Computed properties of PdNi2 (C2/m)

PdNi2 was modelled from CoNi2 (C2/m) by replacing Co by Pd.

The geometry is from PBEsol (VASP, 500 eV cutoff) under symmetry constraints. Single-point runs followed with r2SCAN (VASP) and OFR2 (VASP). Values from the machine-learned potential PET-OMat-S follow a separate relaxation.

Computing times, on virtual CPUs of a shared Intel Xeon server
Method | k-points | One run
PBEsol (VASP) | 13×13×9 | not given
r2SCAN (VASP) | 13×13×9 | not given
OFR2 (VASP) | 13×13×9 | not given
PET-OMat-S | n/a | under 1 s on 1 CPU
PBEsol+DMFT (w2dynamics) | 10×10×8 | 12 min on 16 CPUs
One run is the wall time to compute the 6-atom cell from scratch, at fixed geometry with those k-points, plus any analysis of its bands, orbitals and charges, which differs between methods. DMFT's k-points and times are for primitive cells, which can have fewer atoms, and one run covers its bands and all the iterations of its loop.

OFR2 is an orbital-free form of r2SCAN, made for metals, which takes the density's Laplacian in place of the kinetic energy density. The density of states is a broadened average over interpolated bands, and can be 20% or more from the value at the Fermi level itself. The spins were started parallel, and another order may lie lower.

Property | Method and value
Formation energy (eV/atom) | PBEsol gives 0.043, PET-OMat-S gives 0.031
Spin moment per atom (μB) | PBEsol gives 0.56, r2SCAN gives 0.62, OFR2 gives 0.58
Volume per atom (Å³) | PBEsol gives 11.91, PET-OMat-S gives 12.41
Bulk modulus (GPa) | PET-OMat-S gives 185
Density of states at E_F (states/eV per atom) | PBEsol gives 1.62, r2SCAN gives 1.21, OFR2 gives 1.41

It has no band gap in PBEsol, and the states at the Fermi level are mainly Ni d. Dynamical mean-field theory (PBEsol+DMFT in w2dynamics; U = 8.5 eV and J = 0.93 eV on Ni d; U = 5.1 eV and J = 0.7 eV on Pd d) describes the paramagnet at 600 K. Such results depend on U and J. The paramagnet is a Fermi liquid. It has a mass enhancement of 2.7 and no large unscreened d moment.

At 0 K, PET-OMat-S finds no imaginary vibration in a supercell of 48 atoms. In PBEsol it is unstable against its elements.

The crystal is monoclinic (C2/m). Its primitive cell in fractional coordinates:
a, b, c = 4.468, 4.468, 5.154 Å; α, β, γ = 107.76°, 107.76°, 47.47°
Pd 0.1682 0.1682 0.0953
Pd 0.8318 0.8318 0.9047
Ni 0.1596 0.1596 0.5787
Ni 0.8404 0.8404 0.4213
Ni 0.5054 0.5054 0.2673
Ni 0.4946 0.4946 0.7327